Relaxed structures: Sn2GeSiO8

In Sn2GeSiO8, every Ge atom was replaced by Hf or Pb. Each began in the structure of Sn2GeSiO8, and the atoms and the lattice relaxed within its symmetry.

Sn2GeSiO8 (Cmmm), relaxed in LDA (GPAW):
{"group": "Cmmm", "cell": {"a": 6.305, "b": 6.424, "c": 5.965}, "sites": [["Ge", "2b", 0, 0.5, 0], ["O", "4g", 0.2068, 0, 0], ["O", "4h", 0.2178, 0, 0.5], ["O", "8n", 0, 0.3193, 0.2614], ["Si", "2c", 0, 0.5, 0.5], ["Sn", "4k", 0, 0, 0.2544]]}

Sn2HfSiO8 (Cmmm), relaxed in LDA (GPAW):
{"group": "Cmmm", "cell": {"a": 6.464, "b": 6.525, "c": 6.133}, "sites": [["Hf", "2b", 0, 0.5, 0], ["O", "4i", 0, 0.1903, 0], ["O", "4j", 0, 0.2182, 0.5], ["O", "8o", 0.1839, 0.5, 0.278], ["Si", "2c", 0, 0.5, 0.5], ["Sn", "4k", 0, 0, 0.2614]]}

Sn2PbSiO8 (Cmmm), relaxed in LDA (GPAW):
{"group": "Cmmm", "cell": {"a": 6.494, "b": 6.537, "c": 6.243}, "sites": [["O", "4i", 0, 0.1833, 0], ["O", "4j", 0, 0.2171, 0.5], ["O", "8o", 0.1864, 0.5, 0.2863], ["Pb", "2b", 0, 0.5, 0], ["Si", "2c", 0, 0.5, 0.5], ["Sn", "4k", 0, 0, 0.2644]]}

Sn2PbSiO8 (Cmmm), held on the lattice of Sn2GeSiO8, relaxed in r2SCAN (VASP):
{"group": "Cmmm", "cell": {"a": 6.346, "b": 6.48, "c": 6.004}, "sites": [["O", "4g", 0.1852, 0, 0], ["O", "4h", 0.2221, 0, 0.5], ["O", "8n", 0, 0.3113, 0.2871], ["Pb", "2b", 0, 0.5, 0], ["Si", "2c", 0, 0.5, 0.5], ["Sn", "4k", 0, 0, 0.2646]]}

Sn2PbSiO8 (Cmmm), held on the lattice of Sn2GeSiO8, relaxed in PBEsol (VASP):
{"group": "Cmmm", "cell": {"a": 6.362, "b": 6.491, "c": 6.021}, "sites": [["O", "4g", 0.185, 0, 0], ["O", "4h", 0.2218, 0, 0.5], ["O", "8n", 0, 0.3116, 0.2869], ["Pb", "2b", 0, 0.5, 0], ["Si", "2c", 0, 0.5, 0.5], ["Sn", "4k", 0, 0, 0.2646]]}

Sn2PbSiO8 (Cmmm), held on the lattice of Sn2GeSiO8, relaxed in LDA (GPAW):
{"group": "Cmmm", "cell": {"a": 6.305, "b": 6.424, "c": 5.965}, "sites": [["O", "4g", 0.1852, 0, 0], ["O", "4h", 0.2205, 0, 0.5], ["O", "8n", 0, 0.3107, 0.2857], ["Pb", "2b", 0, 0.5, 0], ["Si", "2c", 0, 0.5, 0.5], ["Sn", "4k", 0, 0, 0.264]]}
